Relaxed structures: InAl2N3

One point defect at a time was put into InAl2N3: N vacancy (site 3 of 6); Al vacancy (site 3 of 4); Al vacancy (site 4 of 4). The perfect cell has 48 atoms. Its lattice was held, and the atoms relaxed.

InAl2N3 (P3m1), relaxed in r2SCAN (VASP):
{"group": "P3m1", "cell": {"a": 3.241, "c": 15.9}, "sites": [["Al", "1a", 0, 0, 0.5182], ["Al", "1a", 0, 0, 0.8258], ["Al", "1c", "2/3", "1/3", 0.6718], ["Al", "1c", "2/3", "1/3", 0.9798], ["In", "1a", 0, 0, 0.1527], ["In", "1c", "2/3", "1/3", 0.3447], ["N", "1a", 0, 0, 0.0144], ["N", "1a", 0, 0, 0.4008], ["N", "1a", 0, 0, 0.7074], ["N", "1c", "2/3", "1/3", 0.2096], ["N", "1c", "2/3", "1/3", 0.5535], ["N", "1c", "2/3", "1/3", 0.8613]]}

A neutral N vacancy (site 3 of 6) in InAl2N3 (P3m1), 48-atom cell, spin-polarized, relaxed in r2SCAN (VASP):
{"group": "P3m1", "cell": {"a": 6.483, "c": 15.9}, "sites": [["Al", "1b", "1/3", "2/3", 0.1753], ["Al", "1b", "1/3", "2/3", 0.452], ["Al", "1c", "2/3", "1/3", 0.0208], ["Al", "1c", "2/3", "1/3", 0.3273], ["Al", "3d", 0.1624, 0.3247, 0.3248], ["Al", "3d", 0.167, 0.3339, 0.0216], ["Al", "3d", 0.3346, 0.1673, 0.1727], ["Al", "3d", 0.3358, 0.1679, 0.4832], ["In", "1b", "1/3", "2/3", 0.8485], ["In", "1c", "2/3", "1/3", 0.6588], ["In", "3d", 0.1787, 0.3575, 0.6544], ["In", "3d", 0.3311, 0.1656, 0.8481], ["N", "1b", "1/3", "2/3", 0.2984], ["N", "1b", "1/3", "2/3", 0.9893], ["N", "1c", "2/3", "1/3", 0.1407], ["N", "1c", "2/3", "1/3", 0.4458], ["N", "1c", "2/3", "1/3", 0.7925], ["N", "3d", 0.1656, 0.3313, 0.445], ["N", "3d", 0.1668, 0.3336, 0.7899], ["N", "3d", 0.1675, 0.335, 0.1421], ["N", "3d", 0.33, 0.165, 0.5998], ["N", "3d", 0.3328, 0.1664, 0.9899], ["N", "3d", 0.3339, 0.1669, 0.2922]]}

A neutral N vacancy (site 3 of 6) in InAl2N3 (P3m1), 48-atom cell, spin-polarized, relaxed in PBEsol (VASP):
{"group": "P3m1", "cell": {"a": 6.488, "c": 15.882}, "sites": [["Al", "1a", 0, 0, 0.1746], ["Al", "1a", 0, 0, 0.4577], ["Al", "1b", "1/3", "2/3", 0.0199], ["Al", "1b", "1/3", "2/3", 0.3271], ["Al", "3d", 0.0009, 0.5005, 0.1725], ["Al", "3d", 0.0026, 0.5013, 0.4833], ["Al", "3d", 0.333, 0.1665, 0.0206], ["Al", "3d", 0.3399, 0.17, 0.3251], ["In", "1a", 0, 0, 0.8483], ["In", "1b", "1/3", "2/3", 0.6592], ["In", "3d", 0.3095, 0.1547, 0.6546], ["In", "3d", 0.5011, 0.0023, 0.8477], ["N", "1a", 0, 0, 0.2973], ["N", "1a", 0, 0, 0.9883], ["N", "1b", "1/3", "2/3", 0.1403], ["N", "1b", "1/3", "2/3", 0.4463], ["N", "1b", "1/3", "2/3", 0.7926], ["N", "3d", 0.0005, 0.5002, 0.2926], ["N", "3d", 0.332, 0.166, 0.1415], ["N", "3d", 0.3327, 0.1663, 0.7898], ["N", "3d", 0.3352, 0.1676, 0.4459], ["N", "3d", 0.5002, 0.0004, 0.9886], ["N", "3d", 0.5016, 0.0032, 0.6007]]}

A neutral Al vacancy (site 3 of 4) in InAl2N3 (P3m1), 48-atom cell, spin-polarized, relaxed in r2SCAN (VASP):
{"group": "P3m1", "cell": {"a": 6.483, "c": 15.9}, "sites": [["Al", "1a", 0, 0, 0.1752], ["Al", "1b", "1/3", "2/3", 0.0198], ["Al", "1b", "1/3", "2/3", 0.3272], ["Al", "3d", 0.0009, 0.5005, 0.1733], ["Al", "3d", 0.0048, 0.5024, 0.4837], ["Al", "3d", 0.3325, 0.1662, 0.0203], ["Al", "3d", 0.3352, 0.1676, 0.3274], ["In", "1a", 0, 0, 0.8465], ["In", "1b", "1/3", "2/3", 0.6601], ["In", "3d", 0.3296, 0.1648, 0.6548], ["In", "3d", 0.501, 0.002, 0.8484], ["N", "1a", 0, 0, 0.2943], ["N", "1a", 0, 0, 0.5983], ["N", "1a", 0, 0, 0.9847], ["N", "1b", "1/3", "2/3", 0.1374], ["N", "1b", "1/3", "2/3", 0.447], ["N", "1b", "1/3", "2/3", 0.7934], ["N", "3d", 0.0024, 0.5012, 0.2908], ["N", "3d", 0.0034, 0.5017, 0.6015], ["N", "3d", 0.3324, 0.1662, 0.1384], ["N", "3d", 0.3345, 0.1673, 0.7903], ["N", "3d", 0.3804, 0.1902, 0.4436], ["N", "3d", 0.5002, 0.0003, 0.9857]]}

A neutral Al vacancy (site 3 of 4) in InAl2N3 (P3m1), 48-atom cell, spin-polarized, relaxed in PBEsol (VASP) (doubtful):
{"group": "P3m1", "cell": {"a": 6.488, "c": 15.882}, "sites": [["Al", "1a", 0, 0, 0.1752], ["Al", "1b", "1/3", "2/3", 0.019], ["Al", "1b", "1/3", "2/3", 0.3269], ["Al", "3d", 0.0012, 0.5006, 0.1729], ["Al", "3d", 0.005, 0.5025, 0.4839], ["Al", "3d", 0.3324, 0.1662, 0.0197], ["Al", "3d", 0.3365, 0.1683, 0.3275], ["In", "1a", 0, 0, 0.8465], ["In", "1b", "1/3", "2/3", 0.6612], ["In", "3d", 0.3276, 0.1638, 0.6551], ["In", "3d", 0.5012, 0.0025, 0.8484], ["N", "1a", 0, 0, 0.2948], ["N", "1a", 0, 0, 0.5968], ["N", "1a", 0, 0, 0.984], ["N", "1b", "1/3", "2/3", 0.1368], ["N", "1b", "1/3", "2/3", 0.4474], ["N", "1b", "1/3", "2/3", 0.794], ["N", "3d", 0.0028, 0.5014, 0.2906], ["N", "3d", 0.0036, 0.5018, 0.6027], ["N", "3d", 0.3323, 0.1661, 0.1382], ["N", "3d", 0.3344, 0.1672, 0.7903], ["N", "3d", 0.3827, 0.1914, 0.444], ["N", "3d", 0.5003, 0.0005, 0.9851]]}

A neutral Al vacancy (site 4 of 4) in InAl2N3 (P3m1), 48-atom cell, spin-polarized, relaxed in r2SCAN (VASP):
{"group": "P3m1", "cell": {"a": 6.483, "c": 15.9}, "sites": [["Al", "1a", 0, 0, 0.3261], ["Al", "1c", "2/3", "1/3", 0.1752], ["Al", "1c", "2/3", "1/3", 0.4802], ["Al", "3d", 0.0002, 0.5001, 0.3275], ["Al", "3d", 0.1664, 0.3327, 0.4803], ["Al", "3d", 0.1675, 0.3349, 0.1732], ["Al", "3d", 0.5018, 0.0036, 0.0216], ["In", "1a", 0, 0, 0.6564], ["In", "1c", "2/3", "1/3", 0.8477], ["In", "3d", 0.1666, 0.3333, 0.8491], ["In", "3d", 0.5001, 0.0002, 0.6558], ["N", "1a", 0, 0, 0.1518], ["N", "1a", 0, 0, 0.4457], ["N", "1a", 0, 0, 0.7907], ["N", "1c", "2/3", "1/3", 0.2937], ["N", "1c", "2/3", "1/3", 0.5983], ["N", "1c", "2/3", "1/3", 0.9857], ["N", "3d", 0.0002, 0.5001, 0.7892], ["N", "3d", 0.0002, 0.5001, 0.4464], ["N", "3d", 0.1664, 0.3327, 0.5986], ["N", "3d", 0.1674, 0.3349, 0.2932], ["N", "3d", 0.1884, 0.3768, 0.9815], ["N", "3d", 0.5008, 0.0016, 0.1399]]}

A neutral Al vacancy (site 4 of 4) in InAl2N3 (P3m1), 48-atom cell, spin-polarized, relaxed in PBEsol (VASP):
{"group": "P3m1", "cell": {"a": 6.488, "c": 15.882}, "sites": [["Al", "1a", 0, 0, 0.3245], ["Al", "1c", "2/3", "1/3", 0.1748], ["Al", "1c", "2/3", "1/3", 0.4797], ["Al", "3d", 0.0005, 0.5002, 0.327], ["Al", "3d", 0.1662, 0.3324, 0.4796], ["Al", "3d", 0.1665, 0.3329, 0.1727], ["Al", "3d", 0.5017, 0.0033, 0.0212], ["In", "1a", 0, 0, 0.6569], ["In", "1c", "2/3", "1/3", 0.8479], ["In", "3d", 0.1666, 0.3332, 0.8498], ["In", "3d", 0.5, 0.0001, 0.6561], ["N", "1a", 0, 0, 0.1524], ["N", "1a", 0, 0, 0.4455], ["N", "1a", 0, 0, 0.7909], ["N", "1c", "2/3", "1/3", 0.294], ["N", "1c", "2/3", "1/3", 0.5989], ["N", "1c", "2/3", "1/3", 0.985], ["N", "3d", 0.0001, 0.5001, 0.4468], ["N", "3d", 0.0005, 0.5003, 0.7894], ["N", "3d", 0.1663, 0.3325, 0.5991], ["N", "3d", 0.1678, 0.3356, 0.2936], ["N", "3d", 0.1877, 0.3754, 0.9814], ["N", "3d", 0.5008, 0.0016, 0.1401]]}
